Computed properties of HfPd4Zn5 (P4/mmm)

The starting structure is a calculated one from the Alexandria database (agm006043217).

Method
We optimised the atoms and lattice with plane-wave r2SCAN in our DFT code, keeping the symmetry. We then ran the hybrid HSE06 (our DFT code) on the result. For comparison we relaxed it with PBEsol (our DFT code) and the machine-learned potential PET-MAD-S 1.6.

Computing times, on virtual CPUs of a shared AMD EPYC server
Method | k-points | One run
r2SCAN (our DFT code) | 11×11×2 | 70 s on 1 CPU
r2SCAN (VASP) | 11×11×2 | not given
PBEsol (our DFT code) | 11×11×2 | 38 s on 1 CPU
HSE06 (our DFT code) | 10×10×2 | 78 s on 6 CPUs
HSE12 (our DFT code) | 10×10×2 | 50 s on 6 CPUs
PET-MAD-S 1.6 | n/a | under 1 s on 1 CPU
One run is the wall time to compute the 10-atom cell from scratch, at fixed geometry with those k-points, plus any analysis of its bands, orbitals and charges, which differs between methods.

HSE06 tends to make a metal's bands too wide and its moments too large, so a GGA is often nearer to measurement. The density of states is a broadened average over interpolated bands, and can be 20% or more from the value at the Fermi level itself.

Structure
Tetragonal, P4/mmm (No. 123), with a = 3.096 Å, c = 15.302 Å
Zn 1d (1/2, 1/2, 1/2), 2h (1/2, 1/2, 0.1207), 2h (1/2, 1/2, 0.3087)
Pd 2g (0, 0, 0.2136), 2g (0, 0, 0.4046)
Hf 1a (0, 0, 0)

Stability
At 0 K, PET-MAD-S 1.6 finds no imaginary vibration in a supercell of 40 atoms.

Properties
Property | r2SCAN | HSE06 | PBEsol | PET-MAD-S 1.6
Formation energy (eV/atom) | −0.505 | n/a | −0.490 | −0.511
Volume per atom (Å³) | 14.67 | n/a | 14.41 | 14.62
Bulk modulus (GPa) | n/a | n/a | 154 | 129
Density of states at E_F (states/eV per atom) | 0.38 | 0.30 | 0.40 | n/a
Highest phonon at Γ (cm⁻¹) | n/a | n/a | 202 | 200

It has no band gap in r2SCAN. It has none in HSE06 or HSE12 either.